Computed properties of TaMnAu6 (C2/m)

TaMnAu6 was derived from TiMnAu6 (C2/m) by replacing Ti by Ta.

How was it computed?
The DFT code relaxed the cell in r2SCAN, with the DFT code's soft PAW datasets, plane waves to 500 eV, Gaussian smearing of 0.1 eV. A copy was also relaxed with the hybrid HSE06 and PBEsol.

Computing times, on virtual CPUs of a shared Intel Xeon server
Method | k-points | One run
r2SCAN | 10×10×5 | 2.3 min on 4 CPUs
PBEsol | 10×10×5 | 3.3 min on 2 CPUs
r2SCAN+rVV10 | 10×10×5 | 3.4 min on 6 CPUs
HSE06 | 8×8×4 | 3.2 min on 12 CPUs
HSEsol | 8×8×4 | 2.4 min on 12 CPUs
PBEsol+DMFT (w2dynamics) | 10×10×10 | not given
One run is the wall time to compute the 8-atom cell from scratch, at fixed geometry with those k-points, plus any analysis of its bands, orbitals and charges, which differs between methods. DMFT's k-points and times are for primitive cells, which can have fewer atoms, and one run covers its bands and all the iterations of its loop.

The formation energy's elemental references include antiferromagnetic fcc Mn. HSE06 tends to make a metal's bands too wide and its moments too large, so a GGA is often nearer to measurement. The density of states is a broadened average over interpolated bands, and can be 20% or more from the value at the Fermi level itself. Bulk TaMnAu6 was computed with parallel spins. At its relaxed geometry under PBEsol, the lower of two antiparallel starts ends within 15 meV per magnetic atom, so the true order is left open.

Where are the atoms?
The crystal is monoclinic (C2/m). Its primitive cell in POSCAR format:
TaMnAu6
1.0
4.4393 -2.1049 -0.0497
4.4393 2.1049 -0.0497
-3.8409 0 7.3826
Ta Mn Au
1 1 6
Direct
0 0 0
0 0 0.5
0.2467 0.2467 0.8755
0.7533 0.7533 0.1245
0.2526 0.2526 0.3742
0.7474 0.7474 0.6258
0.4955 0.4955 0.7532
0.5045 0.5045 0.2468

What is known of its stability?
At 0 K, PBEsol finds no imaginary vibration at the zone centre.

What does the calculation predict?
Property | r2SCAN | HSE06 | PBEsol
Formation energy (eV/atom) | −0.100 | −0.113 | −0.029
Spin moment per atom (μB) | 0.55 | 0.59 | 0.52
Volume per atom (Å³) | 17.15 | 17.24 | 16.65
Bulk modulus (GPa) | 164 | n/a | 179
Density of states at E_F (states/eV per atom) | 0.40 | 0.31 | 0.47
Shear modulus (GPa) | 39 | n/a | 45

It has no band gap in r2SCAN. It has none in HSE06 or HSEsol either. Dynamical mean-field theory (PBEsol+DMFT in w2dynamics; U = 6 eV and J = 0.76 eV on Mn d) describes the paramagnet at 600 K. Such results depend on U and J. The paramagnet is a metal whose carriers scatter strongly off the large moments of Mn, so no mass enhancement is given. It has unscreened d moments of up to 3.9 μB.